Relaxed structures: ZrTiS2Se2

One point defect at a time was put into ZrTiS2Se2: Se vacancy; S-on-Se antisite; H interstitial. The perfect cell has 24 atoms. Its lattice was held, and the atoms relaxed.

ZrTiS2Se2 (P-3m1), relaxed in PBE+D3(BJ) (VASP):
{"group": "P-3m1", "cell": {"a": 3.562, "c": 11.605}, "sites": [["S", "2d", "1/3", "2/3", 0.3709], ["Se", "2d", "1/3", "2/3", 0.8689], ["Ti", "1a", 0, 0, 0], ["Zr", "1b", 0, 0, 0.5]]}

A neutral Se vacancy in ZrTiS2Se2 (P-3m1), 24-atom cell, relaxed in PBE+D3(BJ) (VASP):
{"group": "P3m1", "cell": {"a": 7.124, "c": 11.605}, "sites": [["S", "1b", "1/3", "2/3", 0.3699], ["S", "1c", "2/3", "1/3", 0.6285], ["S", "3d", 0.1672, 0.3344, 0.6296], ["S", "3d", 0.3318, 0.1659, 0.3706], ["Se", "1c", "2/3", "1/3", 0.1452], ["Se", "3d", 0.1708, 0.3416, 0.123], ["Se", "3d", 0.3379, 0.169, 0.8678], ["Ti", "1a", 0, 0, 0.9969], ["Ti", "3d", 0.5151, 0.0302, 0.006], ["Zr", "1a", 0, 0, 0.5015], ["Zr", "3d", 0.0001, 0.5001, 0.4994]]}

A neutral S-on-Se antisite in ZrTiS2Se2 (P-3m1), 24-atom cell, relaxed in PBE+D3(BJ) (VASP):
{"group": "P3m1", "cell": {"a": 7.124, "c": 11.605}, "sites": [["S", "1b", "1/3", "2/3", 0.371], ["S", "1b", "1/3", "2/3", 0.8828], ["S", "1c", "2/3", "1/3", 0.6293], ["S", "3d", 0.1669, 0.3338, 0.6298], ["S", "3d", 0.3331, 0.1666, 0.3715], ["Se", "1c", "2/3", "1/3", 0.1284], ["Se", "3d", 0.1661, 0.3322, 0.1303], ["Se", "3d", 0.3338, 0.1669, 0.8674], ["Ti", "1a", 0, 0, 0.999], ["Ti", "3d", 0.0043, 0.5022, 0.9969], ["Zr", "1a", 0, 0, 0.5005], ["Zr", "3d", 0.0001, 0.5001, 0.5005]]}

A neutral H interstitial in ZrTiS2Se2 (P-3m1), 24-atom cell, relaxed in PBE+D3(BJ) (VASP):
25
Lattice="7.1238 0 0 -3.5619 6.1694 0 0 0 11.6054" pbc="T T T"
Se -0.057 2.007 1.426
Se 3.49 2.011 1.408
Se -1.848 5.103 1.408
Se 1.695 5.108 1.449
S 3.601 4.008 4.136
S 1.788 0.942 4.17
S 5.355 0.961 4.2
S -0.007 4.012 4.2
Zr 1.817 3.011 5.635
Zr 3.572 6.051 5.635
Zr 5.303 3.025 5.703
Zr 0.013 6.079 5.684
S 0.047 1.947 7.209
S 3.552 1.976 7.19
S 1.797 5.05 7.167
S -1.788 5.067 7.19
H 0.728 1.554 8.471
Se 1.681 1.004 9.985
Se 5.271 0.974 9.98
Se -0.06 4.079 9.98
Se 3.5 4.066 9.986
Ti 1.697 3.051 11.525
Ti 5.238 3.063 11.51
Ti 0.003 6.085 11.508
Ti 3.478 6.135 11.525
